Relaxed structures: MgNi2In

In MgNi2In, one Mg atom in 8 was replaced by Li or Cu. All runs used one cell of 32 atoms, in which the atoms and the lattice relaxed.

MgNi2In (P4/mmm), relaxed in r2SCAN (our DFT code):
{"group": "P4/mmm", "cell": {"a": 4.236, "c": 3.203}, "sites": [["In", "1c", 0.5, 0.5, 0], ["Mg", "1a", 0, 0, 0], ["Ni", "2e", 0, 0.5, 0.5]]}

MgNi2In (P4/mmm), relaxed in PBEsol (our DFT code):
{"group": "P4/mmm", "cell": {"a": 4.217, "c": 3.197}, "sites": [["In", "1c", 0.5, 0.5, 0], ["Mg", "1a", 0, 0, 0], ["Ni", "2e", 0, 0.5, 0.5]]}

MgNi2In (P4/mmm), relaxed in BEEF-vdW (VASP):
{"group": "P4/mmm", "cell": {"a": 4.325, "c": 3.242}, "sites": [["In", "1c", 0.5, 0.5, 0], ["Mg", "1a", 0, 0, 0], ["Ni", "2e", 0, 0.5, 0.5]]}

MgNi2In (P4/mmm), relaxed in r2SCAN+SOC (our DFT code):
{"group": "P4/mmm", "cell": {"a": 4.235, "c": 3.203}, "sites": [["In", "1c", 0.5, 0.5, 0], ["Mg", "1a", 0, 0, 0], ["Ni", "2e", 0, 0.5, 0.5]]}

MgNi2In (P4/mmm), relaxed in HSE06 (our DFT code):
{"group": "P4/mmm", "cell": {"a": 4.301, "c": 3.12}, "sites": [["In", "1c", 0.5, 0.5, 0], ["Mg", "1a", 0, 0, 0], ["Ni", "2e", 0, 0.5, 0.5]]}

Li substituting for Mg in MgNi2In (P4/mmm), 1 in 8, relaxed in r2SCAN (our DFT code):
{"group": "I4/mmm", "cell": {"a": 8.313, "c": 13.188}, "sites": [["In", "8f", 0.25, 0.25, 0.25], ["In", "8h", 0.2456, 0.2456, 0], ["Li", "2a", 0, 0, 0], ["Mg", "2b", 0, 0, 0.5], ["Mg", "4c", 0, 0.5, 0], ["Mg", "4d", 0, 0.5, 0.25], ["Mg", "4e", 0, 0, 0.2511], ["Ni", "16n", 0, 0.2477, 0.1255], ["Ni", "16n", 0, 0.25, 0.3763]]}

Li substituting for Mg in MgNi2In (P4/mmm), 1 in 8, relaxed in PBEsol (our DFT code):
{"group": "I4/mmm", "cell": {"a": 8.282, "c": 13.142}, "sites": [["In", "8f", 0.25, 0.25, 0.25], ["In", "8h", 0.2456, 0.2456, 0], ["Li", "2a", 0, 0, 0], ["Mg", "2b", 0, 0, 0.5], ["Mg", "4c", 0, 0.5, 0], ["Mg", "4d", 0, 0.5, 0.25], ["Mg", "4e", 0, 0, 0.2512], ["Ni", "16n", 0, 0.247, 0.1253], ["Ni", "16n", 0, 0.25, 0.3763]]}

Li substituting for Mg in MgNi2In (P4/mmm), 1 in 8, relaxed in BEEF-vdW (VASP):
{"group": "I4/mmm", "cell": {"a": 8.574, "c": 13.082}, "sites": [["In", "8f", 0.25, 0.25, 0.25], ["In", "8h", 0.2461, 0.2461, 0], ["Li", "2a", 0, 0, 0], ["Mg", "2b", 0, 0, 0.5], ["Mg", "4c", 0, 0.5, 0], ["Mg", "4d", 0, 0.5, 0.25], ["Mg", "4e", 0, 0, 0.2506], ["Ni", "16n", 0, 0.2476, 0.1254], ["Ni", "16n", 0, 0.2499, 0.3762]]}

Li substituting for Mg in MgNi2In (P4/mmm), 1 in 8, relaxed in r2SCAN+SOC (our DFT code):
{"group": "I4/mmm", "cell": {"a": 8.301, "c": 13.221}, "sites": [["In", "8f", 0.25, 0.25, 0.25], ["In", "8h", 0.2456, 0.2456, 0], ["Li", "2a", 0, 0, 0], ["Mg", "2b", 0, 0, 0.5], ["Mg", "4c", 0, 0.5, 0], ["Mg", "4d", 0, 0.5, 0.25], ["Mg", "4e", 0, 0, 0.2511], ["Ni", "16n", 0, 0.2477, 0.1255], ["Ni", "16n", 0, 0.25, 0.3763]]}

Li substituting for Mg in MgNi2In (P4/mmm), 1 in 8, relaxed in HSE06 (our DFT code) (doubtful: it relaxed to a cell whose proportions differ from the given one's by over 8%):
{"group": "I4/mmm", "cell": {"a": 8.561, "c": 12.495}, "sites": [["In", "8f", 0.25, 0.25, 0.25], ["In", "8h", 0.2465, 0.2465, 0], ["Li", "2a", 0, 0, 0], ["Mg", "2b", 0, 0, 0.5], ["Mg", "4c", 0, 0.5, 0], ["Mg", "4d", 0, 0.5, 0.25], ["Mg", "4e", 0, 0, 0.2488], ["Ni", "16n", 0, 0.2495, 0.3759], ["Ni", "16n", 0, 0.2495, 0.1254]]}

Cu substituting for Mg in MgNi2In (P4/mmm), 1 in 8, relaxed in r2SCAN (our DFT code):
{"group": "I4/mmm", "cell": {"a": 8.366, "c": 12.976}, "sites": [["Cu", "2a", 0, 0, 0], ["In", "8f", 0.25, 0.25, 0.25], ["In", "8h", 0.248, 0.248, 0], ["Mg", "2b", 0, 0, 0.5], ["Mg", "4c", 0, 0.5, 0], ["Mg", "4d", 0, 0.5, 0.25], ["Mg", "4e", 0, 0, 0.2517], ["Ni", "16n", 0, 0.2409, 0.1227], ["Ni", "16n", 0, 0.2498, 0.376]]}

Cu substituting for Mg in MgNi2In (P4/mmm), 1 in 8, relaxed in PBEsol (our DFT code):
{"group": "I4/mmm", "cell": {"a": 8.321, "c": 12.979}, "sites": [["Cu", "2a", 0, 0, 0], ["In", "8f", 0.25, 0.25, 0.25], ["In", "8h", 0.248, 0.248, 0], ["Mg", "2b", 0, 0, 0.5], ["Mg", "4c", 0, 0.5, 0], ["Mg", "4d", 0, 0.5, 0.25], ["Mg", "4e", 0, 0, 0.2522], ["Ni", "16n", 0, 0.2402, 0.1227], ["Ni", "16n", 0, 0.25, 0.376]]}

Cu substituting for Mg in MgNi2In (P4/mmm), 1 in 8, relaxed in BEEF-vdW (VASP):
{"group": "I4/mmm", "cell": {"a": 8.593, "c": 12.981}, "sites": [["Cu", "2a", 0, 0, 0], ["In", "8f", 0.25, 0.25, 0.25], ["In", "8h", 0.2483, 0.2483, 0], ["Mg", "2b", 0, 0, 0.5], ["Mg", "4c", 0, 0.5, 0], ["Mg", "4d", 0, 0.5, 0.25], ["Mg", "4e", 0, 0, 0.2503], ["Ni", "16n", 0, 0.2431, 0.1229], ["Ni", "16n", 0, 0.2498, 0.3756]]}

Cu substituting for Mg in MgNi2In (P4/mmm), 1 in 8, relaxed in r2SCAN+SOC (our DFT code):
{"group": "I4/mmm", "cell": {"a": 8.349, "c": 13.022}, "sites": [["Cu", "2a", 0, 0, 0], ["In", "8f", 0.25, 0.25, 0.25], ["In", "8h", 0.2479, 0.2479, 0], ["Mg", "2b", 0, 0, 0.5], ["Mg", "4c", 0, 0.5, 0], ["Mg", "4d", 0, 0.5, 0.25], ["Mg", "4e", 0, 0, 0.2519], ["Ni", "16n", 0, 0.2409, 0.1227], ["Ni", "16n", 0, 0.2499, 0.376]]}

Cu substituting for Mg in MgNi2In (P4/mmm), 1 in 8, relaxed in HSE06 (our DFT code):
{"group": "I4/mmm", "cell": {"a": 8.587, "c": 12.375}, "sites": [["Cu", "2a", 0, 0, 0], ["In", "8f", 0.25, 0.25, 0.25], ["In", "8h", 0.2487, 0.2487, 0], ["Mg", "2b", 0, 0, 0.5], ["Mg", "4c", 0, 0.5, 0], ["Mg", "4d", 0, 0.5, 0.25], ["Mg", "4e", 0, 0, 0.2467], ["Ni", "16n", 0, 0.246, 0.1224], ["Ni", "16n", 0, 0.2488, 0.3749]]}
